Relaxed structures: CuCN2

Sheets with different numbers of (010) layers were taken from layered CuCN2, stacked as in the bulk. Each sheet stands free in vacuum, and its atoms and in-plane lattice relaxed.

CuCN2 (Cmcm), relaxed in r2SCAN+D3(BJ) (VASP):
{"group": "Cmcm", "cell": {"a": 2.953, "b": 6.088, "c": 9.384}, "sites": [["C", "4c", 0, 0.387, 0.75], ["Cu", "4a", 0, 0, 0], ["N", "8f", 0, 0.378, 0.6191]]}

CuCN2 (Cmcm), relaxed in rev-vdW-DF2 (VASP):
{"group": "Cmcm", "cell": {"a": 2.974, "b": 6.177, "c": 9.437}, "sites": [["C", "4c", 0, 0.3887, 0.75], ["Cu", "4a", 0, 0, 0], ["N", "8f", 0, 0.3793, 0.6192]]}

A sheet of CuCN2 (Cmcm), 1 layer, relaxed in r2SCAN+D3(BJ) (VASP):
8
Lattice="2.9235 0 0 0 10.0522 0 0 0 14.4569" pbc="T T F"
Cu 0 0 7.228
N 1.462 1.289 7.228
C 1.462 2.513 7.228
N 1.462 3.737 7.228
Cu 0 5.026 7.228
N 1.462 6.315 7.228
C 1.462 7.539 7.228
N 1.462 8.763 7.228

A sheet of CuCN2 (Cmcm), 1 layer, relaxed in rev-vdW-DF2 (VASP):
8
Lattice="2.9393 0 0 0 10.1008 0 0 0 14.4569" pbc="T T F"
Cu 0 0 7.228
N 1.47 1.295 7.228
C 1.47 2.525 7.228
N 1.47 3.755 7.228
Cu 0 5.05 7.228
N 1.47 6.346 7.228
C 1.47 7.576 7.228
N 1.47 8.806 7.228

A sheet of CuCN2 (Cmcm), 1 layer, relaxed in LDA (SIESTA):
8
Lattice="2.8622 0 0 0 10.0818 0 0 0 14.4569" pbc="T T F"
Cu 0 0 7.228
N 1.431 1.274 7.228
C 1.431 2.52 7.228
N 1.431 3.766 7.228
Cu 0 5.041 7.228
N 1.431 6.315 7.228
C 1.431 7.561 7.228
N 1.431 8.807 7.228

A sheet of CuCN2 (Cmcm), 2 layers, relaxed in r2SCAN+D3(BJ) (VASP):
16
Lattice="2.943 0 0 0 9.3133 0 0 0 17.5756" pbc="T T F"
N 1.472 5.757 6.487
C 1.472 6.985 6.532
N 1.472 8.213 6.487
Cu 0 4.705 7.276
Cu 0 9.265 7.276
C 1.472 2.328 7.901
N 1.472 1.101 7.957
N 1.472 3.556 7.957
N 0 5.758 9.618
N 0 8.212 9.618
C 0 6.985 9.675
Cu 1.472 0.048 10.3
Cu 1.472 4.609 10.3
C 0 2.328 11.044
N 0 1.1 11.089
N 0 3.557 11.089

A sheet of CuCN2 (Cmcm), 2 layers, relaxed in rev-vdW-DF2 (VASP):
16
Lattice="2.9624 0 0 0 9.3762 0 0 0 17.5756" pbc="T T F"
N 1.481 5.798 6.475
C 1.481 7.032 6.524
N 1.481 8.266 6.475
Cu 0 4.73 7.248
Cu 0 9.334 7.248
N 1.481 1.11 7.936
C 1.481 2.344 7.874
N 1.481 3.578 7.936
N 0 5.798 9.64
N 0 8.266 9.64
C 0 7.032 9.702
Cu 1.481 0.042 10.328
Cu 1.481 4.646 10.328
N 0 1.11 11.1
C 0 2.344 11.052
N 0 3.578 11.1

A sheet of CuCN2 (Cmcm), 2 layers, relaxed in LDA (SIESTA):
16
Lattice="2.8983 0 0 0 9.3176 0 0 0 17.5756" pbc="T T F"
N 1.449 5.738 6.56
C 1.449 6.988 6.615
N 1.449 8.239 6.56
Cu 0 4.727 7.379
Cu 0 9.25 7.379
N 1.449 1.08 8.046
C 1.449 2.329 7.977
N 1.449 3.579 8.046
N 0 5.739 9.529
N 0 8.238 9.529
C 0 6.988 9.598
Cu 1.449 0.068 10.197
Cu 1.449 4.591 10.197
N 0 1.079 11.016
C 0 2.329 10.961
N 0 3.58 11.016
